Crystal record: YSc4In3N8 (Pm)

The starting structure is that of ScN (Fm-3m), with 1/8 of the Sc replaced by Y and 3/8 of the Sc replaced by In in one ordered arrangement.

Method
Structure relaxed by PBEsol in the program VASP. Also run on that structure: the hybrid HSE06 (VASP). Relaxed separately: the machine-learned potential MACE-MPA-0.

Computing times, on virtual CPUs of a shared server
Method | k-points | One run
PBEsol (VASP) | 5×8×2 | 3 min on 6 CPUs
HSE06 (VASP) | 3×4×1 | 13 min on 8 CPUs
MACE-MPA-0 | n/a | under 1 s on 1 CPU
One run is the wall time to compute the 16-atom cell from scratch, at fixed geometry with those k-points, plus any analysis of its bands, orbitals and charges, which differs between methods.

Structure
The crystal is monoclinic (Pm). Its primitive cell in POSCAR format:
YSc4In3N8
1.0
5.6305 0 0
0 3.2571 0
-1.7614 0 10.5763
N Sc Y In
8 4 1 3
Direct
0.3606 0 0.1268
0.131 0 0.3744
0.8926 0 0.6209
0.6237 0 0.8751
0.886 0.5 0.1208
0.6279 0.5 0.3738
0.3564 0.5 0.6298
0.1209 0.5 0.8757
0.9943 0 0.9989
0.246 0 0.7533
0.2475 0.5 0.2461
0.0072 0.5 0.5012
0.5037 0 0.5005
0.7564 0 0.2517
0.4954 0.5 0.0015
0.7507 0.5 0.7496

Y has 6 N at 2.30 to 2.37 Å; Sc has 6 N at 2.21 to 2.34 Å; In has 6 N at 2.28 to 2.40 Å.

Properties
Property | Method and value
Band gap (eV) | PBEsol gives 1.13, HSE06 gives 2.29
Formation energy (eV/atom) | PBEsol gives −1.177, MACE-MPA-0 gives −1.063
Volume per atom (Å³) | PBEsol gives 12.12, MACE-MPA-0 gives 12.44
Bulk modulus (GPa) | MACE-MPA-0 gives 169
Harmonic-mean electron mass (m_e) | PBEsol gives 0.393
Harmonic-mean hole mass (m_e) | PBEsol gives 0.59

In PBEsol the gap is direct; the valence edge is mainly N p; the conduction edge is mainly Sc d.

Stability
At 0 K, MACE-MPA-0 finds no imaginary vibration in a supercell of 32 atoms.